Relaxed structures: FeAl

In FeAl, one Al atom in 16 was replaced by Nb, W or Ir. All runs used one cell of 32 atoms, in which the atoms and the lattice relaxed.

Nb substituting for Al in FeAl (Pm-3m), 1 in 16, spin-polarized, relaxed in PBEsol:
{"group": "Fm-3m", "cell": {"a": 11.426}, "sites": [["Al", "4b", 0, 0, 0.5], ["Al", "8c", 0.25, 0.25, 0.25], ["Al", "24d", 0, 0.25, 0.25], ["Al", "24e", 0, 0, 0.2496], ["Fe", "32f", 0.1243, 0.1243, 0.3757], ["Fe", "32f", 0.1269, 0.1269, 0.1269], ["Nb", "4a", 0, 0, 0]]}

Nb substituting for Al in FeAl (Pm-3m), 1 in 16, spin-polarized, relaxed in r2SCAN (doubtful):
{"group": "Fm-3m", "cell": {"a": 11.588}, "sites": [["Al", "4b", 0, 0, 0.5], ["Al", "8c", 0.25, 0.25, 0.25], ["Al", "24d", 0, 0.25, 0.25], ["Al", "24e", 0, 0, 0.2412], ["Fe", "32f", 0.1222, 0.1222, 0.3778], ["Fe", "32f", 0.1277, 0.1277, 0.1277], ["Nb", "4a", 0, 0, 0]]}

W substituting for Al in FeAl (Pm-3m), 1 in 16, spin-polarized, relaxed in PBEsol:
{"group": "Fm-3m", "cell": {"a": 11.399}, "sites": [["Al", "4b", 0, 0, 0.5], ["Al", "8c", 0.25, 0.25, 0.25], ["Al", "24d", 0, 0.25, 0.25], ["Al", "24e", 0, 0, 0.2496], ["Fe", "32f", 0.1243, 0.1243, 0.3757], ["Fe", "32f", 0.1254, 0.1254, 0.1254], ["W", "4a", 0, 0, 0]]}

W substituting for Al in FeAl (Pm-3m), 1 in 16, spin-polarized, relaxed in r2SCAN (doubtful):
{"group": "Fm-3m", "cell": {"a": 11.506}, "sites": [["Al", "4b", 0, 0, 0.5], ["Al", "8c", 0.25, 0.25, 0.25], ["Al", "24d", 0, 0.25, 0.25], ["Al", "24e", 0, 0, 0.2461], ["Fe", "32f", 0.1219, 0.1219, 0.3781], ["Fe", "32f", 0.1258, 0.1258, 0.1258], ["W", "4a", 0, 0, 0]]}

Ir substituting for Al in FeAl (Pm-3m), 1 in 16, spin-polarized, relaxed in PBEsol:
{"group": "Fm-3m", "cell": {"a": 11.391}, "sites": [["Al", "4b", 0, 0, 0.5], ["Al", "8c", 0.25, 0.25, 0.25], ["Al", "24d", 0, 0.25, 0.25], ["Al", "24e", 0, 0, 0.2503], ["Fe", "32f", 0.1252, 0.1252, 0.1252], ["Fe", "32f", 0.1253, 0.1253, 0.3747], ["Ir", "4a", 0, 0, 0]]}
